Trigonal Hg2Zn5S6Se from first principles

This crystal was built from Cd2Zn5S6Se (R3m; itself made from ZnS by substitution) by replacing Cd by Hg.

Method
Structure relaxed by PBE in the program VASP. Relaxed separately: the machine-learned potential SevenNet-l3i5.

Computing times, on virtual CPUs of a shared server
Method | k-points | One run
PBE (VASP) | 7×7×7 | 3.5 min on 8 CPUs
SevenNet-l3i5 | n/a | under 1 s on 1 CPU
One run is the wall time to compute the 14-atom cell from scratch, at fixed geometry with those k-points, plus any analysis of its bands, orbitals and charges, which differs between methods.

Spin-orbit coupling is left out of the properties listed below, though the crystal holds Hg. The formation energy's elemental references include the S8 molecule.

Structure
Trigonal, R3m (No. 160, hexagonal axes), with a = 3.965 Å, c = 69.196 Å
S 3a (0, 0, 0.0347), 3a (0, 0, 0.7458), 3a (0, 0, 0.4654), 3a (0, 0, 0.1767), 3a (0, 0, 0.6120), 3a (0, 0, 0.3233)
Zn 3a (0, 0, 0.0007), 3a (0, 0, 0.7119), 3a (0, 0, 0.1427), 3a (0, 0, 0.8540), 3a (0, 0, 0.2893)
Se 3a (0, 0, 0.8897)
Hg 3a (0, 0, 0.4285), 3a (0, 0, 0.5754)

Stability
At 0 K, SevenNet-l3i5 finds a vibration that is very soft or unstable.

Properties
Property | PBE | SevenNet-l3i5
Band gap (eV) | 0.05 | n/a
Formation energy (eV/atom) | −0.567 | −0.579
Volume per atom (Å³) | 22.43 | 22.49
Bulk modulus (GPa) | n/a | 60

The PBE gap is so narrow that the bands may be crossed or inverted. The force field Stillinger-Weber disagrees on the bulk modulus, giving 81 GPa. Local-orbital LDA in the program CP2K disagrees on the volume per atom, giving 20.68 Å³. mBJ in the program VASP has no result, as it failed a test of convergence.